Relaxed structures: CaN6

The amount of Se in CaN6 was varied, by putting it in place of one N atom (3-fold site) in cells of 56 and 14 atoms. In each cell the atoms and the lattice relaxed.

CaN6 (Fddd), relaxed in r2SCAN+D3(BJ)-ATM:
{"group": "Fddd", "origin": 2, "cell": {"a": 5.905, "b": 11.018, "c": 11.203}, "sites": [["Ca", "8b", 0.125, 0.125, 0.625], ["N", "16g", 0.125, 0.125, 0.2507], ["N", "32h", 0.0259, 0.3063, 0.4986]]}

Se substituting for N (3-fold site) in CaN6 (Fddd), 2.08% Se, spin-polarized, relaxed in HSE06:
56
Lattice="-5.9925 5.5943 5.8052 -5.9965 -5.5662 -5.8366 6.0236 -5.6186 5.8627" pbc="T T T"
N -5.137 -6.275 -4.437
Ca -7.325 -2.867 -2.634
N -3.95 -6.239 -1.585
N -3.031 -5.523 -1.598
N -2.109 -4.816 -1.568
N -4.425 -2.779 -1.374
N -9.514 -2.09 -1.448
N -3.534 -2.038 -1.426
N -5.32 -3.525 -1.347
Ca -8.972 0.018 -0.002
Ca -2.99 0.006 -0.002
Se -2.132 -6.743 1.168
N -4.052 -4.665 1.434
N -6.681 -3.551 1.444
N -0.562 -3.507 1.449
N -7.559 -2.792 1.433
N -5.102 -0.833 1.424
N -5.983 -0.069 1.433
N -6.853 0.7 1.407
N 0.819 -7.673 1.48
N -1.475 -2.785 1.451
N -2.397 -2.074 1.482
N -8.442 -2.027 1.454
N -0.035 0.029 1.468
N -0.939 0.769 1.509
N -3.116 -5.142 1.861
Ca 1.513 -2.779 2.903
Ca -4.533 -2.678 3.004
N 0.967 -4.884 4.35
N -5.046 -4.848 4.349
N -7.452 -2.773 4.335
N -6.536 -2.05 4.314
N -3.881 -0.679 4.346
N -5.403 2.115 4.323
N -0.857 -6.328 4.441
N -5.966 -5.562 4.354
N 0.055 -5.604 4.38
N -2.423 -3.488 4.407
N 3.619 -3.512 4.374
N -1.486 -2.801 4.395
N -0.55 -2.107 4.357
N -2.938 -0.004 4.377
N -1.996 0.674 4.443
N -4.46 2.798 4.367
Ca -5.883 0.096 5.744
Ca -0.002 -0.105 5.811
N 2.137 -3.766 7.235
N -3.868 0.759 7.244
N -3.426 -3.618 7.333
N 1.346 -2.929 7.252
N -4.307 -2.846 7.291
N 0.56 -2.06 7.311
N -2.102 -0.756 7.289
N -2.985 0.001 7.284
Ca -1.442 -2.805 8.728
N -0.887 -0.712 10.224

Se substituting for N (3-fold site) in CaN6 (Fddd), 2.08% Se, spin-polarized, relaxed in PBEsol:
56
Lattice="-5.9583 5.5225 5.6479 -5.9527 -5.5081 -5.6557 5.9669 -5.5703 5.7038" pbc="T T T"
N -5.08 -6.255 -4.307
Ca -7.308 -2.862 -2.55
N -3.941 -6.192 -1.518
N -3.014 -5.465 -1.541
N -2.08 -4.754 -1.507
N -9.438 -2.073 -1.373
N -3.505 -2.006 -1.393
N -5.307 -3.512 -1.308
N -4.406 -2.756 -1.336
Ca -8.918 0.01 -0.006
Ca -2.97 0 0.004
Se -2.178 -6.689 1.138
N -4.007 -4.545 1.338
N -6.627 -3.559 1.441
N -0.566 -3.512 1.436
N -7.502 -2.776 1.425
N -1.471 -2.76 1.428
N -8.38 -1.988 1.449
N -5.079 -0.838 1.377
N -5.959 -0.056 1.392
N -0.019 0.013 1.416
N -6.831 0.73 1.365
N 0.751 -7.537 1.459
N -2.386 -2.021 1.456
N -0.92 0.775 1.45
N -3.082 -5.101 1.76
Ca 1.494 -2.762 2.831
Ca -4.511 -2.688 2.914
N -5.942 -5.536 4.244
N -5.013 -4.812 4.233
N 0.959 -4.828 4.244
N -7.418 -2.777 4.247
N -6.501 -2.037 4.223
N -3.886 -0.713 4.241
N -5.392 2.059 4.232
N -0.882 -6.292 4.314
N 0.039 -5.559 4.261
N -2.43 -3.485 4.302
N 3.568 -3.515 4.264
N -1.484 -2.789 4.296
N -0.538 -2.087 4.26
N -2.932 -0.032 4.266
N -1.98 0.652 4.33
N -4.439 2.748 4.273
Ca -5.86 0.052 5.615
Ca 0.006 -0.092 5.672
N 2.171 -3.757 7.124
N -3.472 -3.605 7.147
N 1.357 -2.919 7.116
N -4.344 -2.809 7.106
N -2.087 -0.798 7.09
N -2.967 -0.019 7.092
N -3.846 0.762 7.051
N 0.566 -2.041 7.152
Ca -1.462 -2.799 8.501
N -0.914 -0.753 9.943

Se substituting for N (3-fold site) in CaN6 (Fddd), 2.08% Se, spin-polarized, relaxed in r2SCAN:
56
Lattice="-5.9749 5.5516 5.6992 -5.9742 -5.5405 -5.7089 5.9853 -5.597 5.7549" pbc="T T T"
N -5.118 -6.299 -4.364
Ca -7.335 -2.879 -2.58
N -3.029 -5.49 -1.557
N -3.952 -6.214 -1.546
N -2.102 -4.781 -1.512
N -4.423 -2.764 -1.354
N -9.487 -2.083 -1.388
N -3.529 -2.015 -1.411
N -5.318 -3.52 -1.328
Ca -8.947 0.003 0
Ca -2.98 0.005 0.006
Se -2.166 -6.719 1.154
N -4.024 -4.576 1.335
N 0.794 -7.584 1.448
N -7.526 -2.801 1.44
N -5.104 -0.855 1.373
N -5.976 -0.071 1.399
N -0.019 0.013 1.417
N -6.838 0.718 1.381
N -6.661 -3.586 1.458
N -0.576 -3.527 1.46
N -1.471 -2.773 1.45
N -8.394 -2.01 1.464
N -2.377 -2.031 1.479
N -0.903 0.786 1.452
N -3.118 -5.107 1.796
Ca 1.5 -2.777 2.857
Ca -4.526 -2.697 2.945
N -6.534 -2.049 4.239
N -5.962 -5.561 4.279
N 0.035 -5.583 4.308
N -5.04 -4.837 4.271
N 0.946 -4.85 4.293
N -2.43 -3.496 4.344
N 3.586 -3.522 4.305
N -7.445 -2.788 4.276
N -1.492 -2.798 4.333
N -0.555 -2.094 4.289
N -3.889 -0.71 4.27
N -2.943 -0.026 4.298
N -5.401 2.075 4.276
N -4.457 2.768 4.315
N -0.876 -6.32 4.361
N -2 0.66 4.367
Ca -0.002 -0.1 5.712
Ca -5.874 0.054 5.663
N -2.104 -0.807 7.137
N -2.973 -0.024 7.147
N -3.843 0.76 7.111
N 2.166 -3.779 7.221
N -3.484 -3.646 7.234
N 1.362 -2.939 7.195
N -4.338 -2.838 7.168
N 0.575 -2.064 7.216
Ca -1.465 -2.816 8.579
N -0.905 -0.746 10.03

Se substituting for N (3-fold site) in CaN6 (Fddd), 2.08% Se, spin-polarized, relaxed in r2SCAN+D3(BJ)-ATM:
56
Lattice="-5.9731 5.5302 5.6611 -5.9707 -5.5241 -5.6641 5.9772 -5.5794 5.7135" pbc="T T T"
N -5.114 -6.283 -4.325
N -5.989 -5.511 -4.251
Ca -7.339 -2.876 -2.539
N -3.95 -6.197 -1.531
N -3.028 -5.473 -1.539
N -2.102 -4.763 -1.491
N -9.485 -2.078 -1.368
N -3.529 -2.005 -1.404
N -5.314 -3.513 -1.314
N -4.421 -2.756 -1.343
Ca -8.944 0.001 0.005
Ca -2.979 0.002 0.006
Se -2.165 -6.711 1.151
N -4.009 -4.565 1.329
N 0.798 -7.549 1.418
N -0.582 -3.521 1.449
N -7.518 -2.797 1.432
N -1.476 -2.766 1.439
N -5.11 -0.86 1.359
N -5.978 -0.073 1.392
N -6.837 0.718 1.378
N -0.903 0.786 1.447
N -6.654 -3.584 1.451
N -8.385 -2.006 1.458
N -2.382 -2.024 1.469
N -3.11 -5.105 1.793
Ca 1.496 -2.769 2.836
Ca -4.528 -2.694 2.925
N -5.043 -4.823 4.248
N -7.446 -2.787 4.248
N -6.538 -2.047 4.209
N -3.895 -0.709 4.235
N -0.883 -6.301 4.333
N 0.028 -5.565 4.275
N -5.965 -5.548 4.254
N 0.939 -4.833 4.258
N -2.433 -3.486 4.321
N 3.58 -3.517 4.272
N -1.493 -2.79 4.309
N -0.555 -2.089 4.262
N -2.947 -0.03 4.268
N -2.001 0.651 4.344
N -5.403 2.067 4.251
N -4.459 2.758 4.29
Ca -5.879 0.048 5.623
Ca 0 -0.1 5.677
N 1.355 -2.933 7.148
N -4.339 -2.829 7.111
N -2.107 -0.809 7.09
N -2.975 -0.025 7.099
N -3.842 0.761 7.06
N 2.153 -3.778 7.175
N -3.492 -3.643 7.192
N 0.573 -2.053 7.17
Ca -1.473 -2.809 8.522
N -0.911 -0.749 9.962
